Relaxed structures: YAl3O6

The amount of Ge in YAl3O6 was varied, by putting it in place of one Al atom (site 1 of 3) in cells of 40 and 20 atoms. In each cell the atoms and the lattice relaxed.

Ge substituting for Al (site 1 of 3) in YAl3O6 (R3), 8.33% Ge, spin-polarized, relaxed in r2SCAN (VASP):
{"group": "R3", "cell": {"a": 10.101, "c": 13.329}, "sites": [["Al", "3a", 0, 0, 0.1517], ["Al", "3a", 0, 0, 0.8509], ["Al", "9b", 0.0004, 0.5002, 0.644], ["Al", "9b", 0.0031, 0.5019, 0.8481], ["Al", "9b", 0.1656, 0.8321, 0.4873], ["Ge", "3a", 0, 0, 0.6397], ["O", "9b", 0.0097, 0.3401, 0.5769], ["O", "9b", 0.0112, 0.8229, 0.5761], ["O", "9b", 0.0479, 0.6767, 0.0795], ["O", "9b", 0.0488, 0.1776, 0.0818], ["O", "9b", 0.1327, 0.4554, 0.0854], ["O", "9b", 0.1579, 0.0339, 0.7537], ["O", "9b", 0.1581, 0.6668, 0.5751], ["O", "9b", 0.1647, 0.1516, 0.2389], ["Y", "3a", 0, 0, 0.3746], ["Y", "9b", 0.1668, 0.831, 0.7142]]}

Ge substituting for Al (site 1 of 3) in YAl3O6 (R3), 8.33% Ge, spin-polarized, relaxed in PBEsol (GPAW):
{"group": "R3", "cell": {"a": 10.127, "c": 13.366}, "sites": [["Al", "3a", 0, 0, 0.1517], ["Al", "3a", 0, 0, 0.8512], ["Al", "9b", 0.0002, 0.4999, 0.6439], ["Al", "9b", 0.0029, 0.5019, 0.8485], ["Al", "9b", 0.1663, 0.8326, 0.4872], ["Ge", "3a", 0, 0, 0.64], ["O", "9b", 0.0102, 0.3391, 0.5775], ["O", "9b", 0.0118, 0.8241, 0.5767], ["O", "9b", 0.0461, 0.6765, 0.0797], ["O", "9b", 0.0474, 0.1778, 0.0815], ["O", "9b", 0.1348, 0.4569, 0.0848], ["O", "9b", 0.1574, 0.0309, 0.7538], ["O", "9b", 0.1587, 0.6685, 0.5758], ["O", "9b", 0.1636, 0.1513, 0.2395], ["Y", "3a", 0, 0, 0.3733], ["Y", "9b", 0.1668, 0.8304, 0.7124]]}

Ge substituting for Al (site 1 of 3) in YAl3O6 (R3), 16.7% Ge, spin-polarized, relaxed in r2SCAN (VASP):
20
Lattice="0 5.0408 0 0 -2.5204 4.3655 9.3103 -2.5204 1.4552" pbc="T T T"
O 3.276 0.796 1.378
O 1.149 -0.441 1.545
O 8.125 0.757 1.492
Y 0.523 2.52 1.455
Ge 4.126 2.52 1.455
Al 7.194 2.52 1.455
O 6.02 -1.036 1.701
O 6.02 1.566 2.618
Al 2.388 0 2.91
Al 6.922 0 2.91
O 3.276 -1.725 2.987
O 8.125 -1.607 2.964
O 1.149 1.403 3.211
O 1.149 -0.962 3.975
O 8.125 0.85 4.275
Al 2.044 -2.52 4.365
Y 5.253 -2.52 4.365
Al 8.942 -2.52 4.365
O 6.02 -0.529 4.413
O 3.276 0.929 4.365

Ge substituting for Al (site 1 of 3) in YAl3O6 (R3), 16.7% Ge, spin-polarized, relaxed in PBEsol (GPAW):
20
Lattice="0 5.0727 0 0 -2.5363 4.3931 9.1384 -2.5363 1.4644" pbc="T T T"
O 3.269 0.748 1.375
O 7.943 0.753 1.507
Y 0.534 2.536 1.464
Ge 4.16 2.536 1.464
Al 7.085 2.536 1.464
O 1.113 -0.46 1.56
O 5.83 -1.073 1.722
O 5.83 1.581 2.602
Al 2.409 0 2.929
Al 6.749 0 2.929
O 7.943 -1.608 2.987
O 3.269 -1.72 3.057
O 1.113 1.415 3.215
O 1.113 -0.955 4.012
O 7.943 0.855 4.292
Al 2.036 -2.536 4.393
Y 5.14 -2.536 4.393
Al 8.807 -2.536 4.393
O 3.269 0.971 4.354
O 5.83 -0.508 4.461
